Relaxed structures: InGa7Se7S

A uniaxial stress strained InGa7Se7S along [11-20]. Positive strain is tensile. Indices refer to the conventional cell of the ordered crystal (P3m1). The atoms and the rest of the lattice relaxed, so that the only stress is the imposed one.

InGa7Se7S (P3m1), -1% uniaxial strain along [11-20], relaxed in PBE+D3(BJ) (GPAW):
{"group": "Cm", "cell": {"a": 6.577, "b": 3.75, "c": 32.086, "beta": 90.0}, "sites": [["Ga", "2a", 0.3334, 0, 0.5856], ["Ga", "2a", 0.3334, 0, 0.0874], ["Ga", "2a", 0.3334, 0, 0.1638], ["Ga", "2a", 0.3334, 0, 0.662], ["Ga", "2a", 0.4999, 0.5, 0.4129], ["Ga", "2a", 0.4999, 0.5, 0.3365], ["Ga", "2a", 0.5, 0.5, 0.8346], ["In", "2a", 0, 0, 0.9162], ["S", "2a", 0.3317, 0, 0.9549], ["Se", "2a", 0.0014, 0, 0.5486], ["Se", "2a", 0.0014, 0, 0.0505], ["Se", "2a", 0.0014, 0, 0.2009], ["Se", "2a", 0.0014, 0, 0.6991], ["Se", "2a", 0.3319, 0, 0.2996], ["Se", "2a", 0.3319, 0, 0.45], ["Se", "2a", 0.332, 0, 0.7974]]}

InGa7Se7S (P3m1), +1% uniaxial strain along [11-20], relaxed in PBE+D3(BJ) (GPAW):
{"group": "Cm", "cell": {"a": 6.545, "b": 3.826, "c": 31.952, "beta": 90.0}, "sites": [["Ga", "2a", 0.1668, 0.5, 0.0872], ["Ga", "2a", 0.1668, 0.5, 0.164], ["Ga", "2a", 0.1668, 0.5, 0.5854], ["Ga", "2a", 0.1668, 0.5, 0.6622], ["Ga", "2a", 0.4999, 0.5, 0.8344], ["Ga", "2a", 0.4999, 0.5, 0.4131], ["Ga", "2a", 0.4999, 0.5, 0.3363], ["In", "2a", 0.4999, 0.5, 0.9164], ["S", "2a", 0.1649, 0.5, 0.9548], ["Se", "2a", 0.0015, 0, 0.0506], ["Se", "2a", 0.0015, 0, 0.2008], ["Se", "2a", 0.0015, 0, 0.5487], ["Se", "2a", 0.0015, 0, 0.699], ["Se", "2a", 0.1652, 0.5, 0.7975], ["Se", "2a", 0.1652, 0.5, 0.4499], ["Se", "2a", 0.1652, 0.5, 0.2996]]}

InGa7Se7S (P3m1), +2% uniaxial strain along [11-20], relaxed in PBE+D3(BJ) (GPAW):
{"group": "Cm", "cell": {"a": 6.528, "b": 3.864, "c": 31.878, "beta": 90.0}, "sites": [["Ga", "2a", 0.1669, 0.5, 0.0871], ["Ga", "2a", 0.1669, 0.5, 0.5853], ["Ga", "2a", 0.167, 0.5, 0.1641], ["Ga", "2a", 0.167, 0.5, 0.6623], ["Ga", "2a", 0.4997, 0.5, 0.4132], ["Ga", "2a", 0.4998, 0.5, 0.3362], ["Ga", "2a", 0.4998, 0.5, 0.8344], ["In", "2a", 0.4999, 0.5, 0.9165], ["S", "2a", 0.1632, 0.5, 0.9547], ["Se", "2a", 0.0029, 0, 0.0506], ["Se", "2a", 0.0029, 0, 0.5488], ["Se", "2a", 0.003, 0, 0.2007], ["Se", "2a", 0.003, 0, 0.6989], ["Se", "2a", 0.1638, 0.5, 0.2997], ["Se", "2a", 0.1638, 0.5, 0.4499], ["Se", "2a", 0.1638, 0.5, 0.7976]]}

InGa7Se7S (P3m1), +2% uniaxial strain along [11-20], other dimensions held, relaxed in PBE+D3(BJ) (GPAW):
{"group": "Cm", "cell": {"a": 6.561, "b": 3.864, "c": 32.021, "beta": 90.0}, "sites": [["Ga", "2a", 0.1668, 0.5, 0.9128], ["Ga", "2a", 0.1668, 0.5, 0.4145], ["Ga", "2a", 0.1668, 0.5, 0.8361], ["Ga", "2a", 0.1668, 0.5, 0.3378], ["Ga", "2a", 0.4998, 0.5, 0.5869], ["Ga", "2a", 0.4999, 0.5, 0.6636], ["Ga", "2a", 0.4999, 0.5, 0.1655], ["In", "2a", 0, 0, 0.0836], ["S", "2a", 0.164, 0.5, 0.0457], ["Se", "2a", 0.0022, 0, 0.4508], ["Se", "2a", 0.0022, 0, 0.7997], ["Se", "2a", 0.0022, 0, 0.949], ["Se", "2a", 0.0022, 0, 0.3014], ["Se", "2a", 0.1645, 0.5, 0.5505], ["Se", "2a", 0.1645, 0.5, 0.6999], ["Se", "2a", 0.1646, 0.5, 0.202]]}
